Relaxed structures: CaCuO2

Biaxial strain was applied to CaCuO2 in the (010) plane. Positive strain is tensile. The atoms and the rest of the lattice relaxed, so that the only stress is the imposed one.

CaCuO2 (Cmmm), relaxed in r2SCAN:
{"group": "Cmmm", "cell": {"a": 5.392, "b": 11.01, "c": 3.149}, "sites": [["Ca", "4i", 0, 0.1361, 0], ["Cu", "4j", 0, 0.3781, 0.5], ["O", "4f", 0.25, 0.25, 0.5], ["O", "4h", 0.2425, 0, 0.5]]}

CaCuO2 (Cmmm), relaxed in r2SCAN+D3(BJ):
{"group": "Cmmm", "cell": {"a": 5.373, "b": 10.969, "c": 3.123}, "sites": [["Ca", "4i", 0, 0.1357, 0], ["Cu", "4j", 0, 0.3781, 0.5], ["O", "4f", 0.25, 0.25, 0.5], ["O", "4h", 0.242, 0, 0.5]]}

CaCuO2 (Cmmm), relaxed in HSE06:
{"group": "Cmmm", "cell": {"a": 5.41, "b": 11.008, "c": 3.159}, "sites": [["Ca", "4i", 0, 0.1355, 0], ["Cu", "4j", 0, 0.3786, 0.5], ["O", "4f", 0.25, 0.25, 0.5], ["O", "4h", 0.242, 0, 0.5]]}

CaCuO2 (Cmmm), relaxed in HISS:
{"group": "Cmmm", "cell": {"a": 5.39, "b": 10.959, "c": 3.142}, "sites": [["Ca", "4i", 0, 0.1344, 0], ["Cu", "4j", 0, 0.3782, 0.5], ["O", "4f", 0.25, 0.25, 0.5], ["O", "4h", 0.2431, 0, 0.5]]}

CaCuO2 (Cmmm), -3% biaxial strain in the (010) plane, relaxed in r2SCAN:
{"group": "Cmmm", "cell": {"a": 5.23, "b": 11.134, "c": 3.055}, "sites": [["Ca", "4i", 0, 0.1347, 0], ["Cu", "4j", 0, 0.378, 0.5], ["O", "4f", 0.25, 0.25, 0.5], ["O", "4h", 0.2415, 0, 0.5]]}

CaCuO2 (Cmmm), -3% biaxial strain in the (010) plane, relaxed in PBEsol:
{"group": "Cmmm", "cell": {"a": 5.199, "b": 11.108, "c": 3.044}, "sites": [["Ca", "4i", 0, 0.1356, 0], ["Cu", "4j", 0, 0.3784, 0.5], ["O", "4f", 0.25, 0.25, 0.5], ["O", "4h", 0.2397, 0, 0.5]]}

CaCuO2 (Cmmm), -3% biaxial strain in the (010) plane, relaxed in r2SCAN+D3(BJ):
{"group": "Cmmm", "cell": {"a": 5.213, "b": 11.097, "c": 3.028}, "sites": [["Ca", "4i", 0, 0.1344, 0], ["Cu", "4j", 0, 0.3779, 0.5], ["O", "4f", 0.25, 0.25, 0.5], ["O", "4h", 0.2413, 0, 0.5]]}

CaCuO2 (Cmmm), -3% biaxial strain in the (010) plane, relaxed in HSE06:
{"group": "Cmmm", "cell": {"a": 5.247, "b": 11.118, "c": 3.065}, "sites": [["Ca", "4i", 0, 0.134, 0], ["Cu", "4j", 0, 0.3782, 0.5], ["O", "4f", 0.25, 0.25, 0.5], ["O", "4h", 0.2413, 0, 0.5]]}

CaCuO2 (Cmmm), -3% biaxial strain in the (010) plane, relaxed in HISS:
{"group": "Cmmm", "cell": {"a": 5.229, "b": 11.066, "c": 3.048}, "sites": [["Ca", "4i", 0, 0.1329, 0], ["Cu", "4j", 0, 0.3778, 0.5], ["O", "4f", 0.25, 0.25, 0.5], ["O", "4h", 0.2426, 0, 0.5]]}

CaCuO2 (Cmmm), -1.5% biaxial strain in the (010) plane, relaxed in r2SCAN:
{"group": "Cmmm", "cell": {"a": 5.311, "b": 11.069, "c": 3.102}, "sites": [["Ca", "4i", 0, 0.1353, 0], ["Cu", "4j", 0, 0.3781, 0.5], ["O", "4f", 0.25, 0.25, 0.5], ["O", "4h", 0.2419, 0, 0.5]]}

CaCuO2 (Cmmm), -1.5% biaxial strain in the (010) plane, relaxed in PBEsol:
{"group": "Cmmm", "cell": {"a": 5.28, "b": 11.037, "c": 3.091}, "sites": [["Ca", "4i", 0, 0.1362, 0], ["Cu", "4j", 0, 0.3785, 0.5], ["O", "4f", 0.25, 0.25, 0.5], ["O", "4h", 0.24, 0, 0.5]]}

CaCuO2 (Cmmm), -1.5% biaxial strain in the (010) plane, relaxed in r2SCAN+D3(BJ):
{"group": "Cmmm", "cell": {"a": 5.293, "b": 11.03, "c": 3.075}, "sites": [["Ca", "4i", 0, 0.135, 0], ["Cu", "4j", 0, 0.378, 0.5], ["O", "4f", 0.25, 0.25, 0.5], ["O", "4h", 0.2415, 0, 0.5]]}

CaCuO2 (Cmmm), -1.5% biaxial strain in the (010) plane, relaxed in HSE06:
{"group": "Cmmm", "cell": {"a": 5.329, "b": 11.06, "c": 3.112}, "sites": [["Ca", "4i", 0, 0.1347, 0], ["Cu", "4j", 0, 0.3784, 0.5], ["O", "4f", 0.25, 0.25, 0.5], ["O", "4h", 0.2416, 0, 0.5]]}

CaCuO2 (Cmmm), -1.5% biaxial strain in the (010) plane, relaxed in HISS:
{"group": "Cmmm", "cell": {"a": 5.31, "b": 11.01, "c": 3.095}, "sites": [["Ca", "4i", 0, 0.1336, 0], ["Cu", "4j", 0, 0.378, 0.5], ["O", "4f", 0.25, 0.25, 0.5], ["O", "4h", 0.2427, 0, 0.5]]}

CaCuO2 (Cmmm), +1.5% biaxial strain in the (010) plane, relaxed in r2SCAN:
{"group": "Cmmm", "cell": {"a": 5.473, "b": 10.957, "c": 3.196}, "sites": [["Ca", "4i", 0, 0.1369, 0], ["Cu", "4j", 0, 0.3782, 0.5], ["O", "4f", 0.25, 0.25, 0.5], ["O", "4h", 0.2433, 0, 0.5]]}

CaCuO2 (Cmmm), +1.5% biaxial strain in the (010) plane, relaxed in PBEsol:
{"group": "Cmmm", "cell": {"a": 5.441, "b": 10.912, "c": 3.185}, "sites": [["Ca", "4i", 0, 0.1377, 0], ["Cu", "4j", 0, 0.3785, 0.5], ["O", "4f", 0.25, 0.25, 0.5], ["O", "4h", 0.2415, 0, 0.5]]}

CaCuO2 (Cmmm), +1.5% biaxial strain in the (010) plane, relaxed in r2SCAN+D3(BJ):
{"group": "Cmmm", "cell": {"a": 5.454, "b": 10.914, "c": 3.169}, "sites": [["Ca", "4i", 0, 0.1365, 0], ["Cu", "4j", 0, 0.3782, 0.5], ["O", "4f", 0.25, 0.25, 0.5], ["O", "4h", 0.2427, 0, 0.5]]}

CaCuO2 (Cmmm), +1.5% biaxial strain in the (010) plane, relaxed in HSE06:
{"group": "Cmmm", "cell": {"a": 5.491, "b": 10.962, "c": 3.207}, "sites": [["Ca", "4i", 0, 0.1363, 0], ["Cu", "4j", 0, 0.3787, 0.5], ["O", "4f", 0.25, 0.25, 0.5], ["O", "4h", 0.2427, 0, 0.5]]}

CaCuO2 (Cmmm), +1.5% biaxial strain in the (010) plane, relaxed in HISS:
{"group": "Cmmm", "cell": {"a": 5.472, "b": 10.914, "c": 3.189}, "sites": [["Ca", "4i", 0, 0.1353, 0], ["Cu", "4j", 0, 0.3784, 0.5], ["O", "4f", 0.25, 0.25, 0.5], ["O", "4h", 0.2438, 0, 0.5]]}

CaCuO2 (Cmmm), +3% biaxial strain in the (010) plane, relaxed in r2SCAN:
{"group": "Cmmm", "cell": {"a": 5.554, "b": 10.909, "c": 3.244}, "sites": [["Ca", "4i", 0, 0.1377, 0], ["Cu", "4j", 0, 0.3782, 0.5], ["O", "4f", 0.25, 0.25, 0.5], ["O", "4h", 0.2444, 0, 0.5]]}

CaCuO2 (Cmmm), +3% biaxial strain in the (010) plane, relaxed in PBEsol:
{"group": "Cmmm", "cell": {"a": 5.521, "b": 10.858, "c": 3.232}, "sites": [["Ca", "4i", 0, 0.1386, 0], ["Cu", "4j", 0, 0.3785, 0.5], ["O", "4f", 0.25, 0.25, 0.5], ["O", "4h", 0.2425, 0, 0.5]]}

CaCuO2 (Cmmm), +3% biaxial strain in the (010) plane, relaxed in r2SCAN+D3(BJ):
{"group": "Cmmm", "cell": {"a": 5.535, "b": 10.864, "c": 3.216}, "sites": [["Ca", "4i", 0, 0.1374, 0], ["Cu", "4j", 0, 0.3782, 0.5], ["O", "4f", 0.25, 0.25, 0.5], ["O", "4h", 0.2436, 0, 0.5]]}

CaCuO2 (Cmmm), +3% biaxial strain in the (010) plane, relaxed in HSE06:
{"group": "Cmmm", "cell": {"a": 5.572, "b": 10.921, "c": 3.254}, "sites": [["Ca", "4i", 0, 0.1373, 0], ["Cu", "4j", 0, 0.3788, 0.5], ["O", "4f", 0.25, 0.25, 0.5], ["O", "4h", 0.2437, 0, 0.5]]}

CaCuO2 (Cmmm), +3% biaxial strain in the (010) plane, relaxed in HISS:
{"group": "Cmmm", "cell": {"a": 5.553, "b": 10.874, "c": 3.236}, "sites": [["Ca", "4i", 0, 0.1362, 0], ["Cu", "4j", 0, 0.3786, 0.5], ["O", "4f", 0.25, 0.25, 0.5], ["O", "4h", 0.2447, 0, 0.5]]}

CaCuO2 (Cmmm), +3% biaxial strain in the (010) plane, other dimensions held, relaxed in r2SCAN:
{"group": "Cmmm", "cell": {"a": 5.554, "b": 11.01, "c": 3.244}, "sites": [["Ca", "4i", 0, 0.1378, 0], ["Cu", "4j", 0, 0.3782, 0.5], ["O", "4f", 0.25, 0.25, 0.5], ["O", "4h", 0.2453, 0, 0.5]]}

CaCuO2 (Cmmm), +3% biaxial strain in the (010) plane, other dimensions held, relaxed in PBEsol:
{"group": "Cmmm", "cell": {"a": 5.521, "b": 10.972, "c": 3.232}, "sites": [["Ca", "4i", 0, 0.1386, 0], ["Cu", "4j", 0, 0.3785, 0.5], ["O", "4f", 0.25, 0.25, 0.5], ["O", "4h", 0.2437, 0, 0.5]]}

CaCuO2 (Cmmm), +3% biaxial strain in the (010) plane, other dimensions held, relaxed in r2SCAN+D3(BJ):
{"group": "Cmmm", "cell": {"a": 5.535, "b": 10.968, "c": 3.216}, "sites": [["Ca", "4i", 0, 0.1374, 0], ["Cu", "4j", 0, 0.3782, 0.5], ["O", "4f", 0.25, 0.25, 0.5], ["O", "4h", 0.2445, 0, 0.5]]}

CaCuO2 (Cmmm), +3% biaxial strain in the (010) plane, other dimensions held, relaxed in HSE06:
{"group": "Cmmm", "cell": {"a": 5.572, "b": 11.008, "c": 3.254}, "sites": [["Ca", "4i", 0, 0.1373, 0], ["Cu", "4j", 0, 0.3789, 0.5], ["O", "4f", 0.25, 0.25, 0.5], ["O", "4h", 0.2444, 0, 0.5]]}

CaCuO2 (Cmmm), +3% biaxial strain in the (010) plane, other dimensions held, relaxed in HISS:
{"group": "Cmmm", "cell": {"a": 5.553, "b": 10.958, "c": 3.236}, "sites": [["Ca", "4i", 0, 0.1362, 0], ["Cu", "4j", 0, 0.3785, 0.5], ["O", "4f", 0.25, 0.25, 0.5], ["O", "4h", 0.2454, 0, 0.5]]}
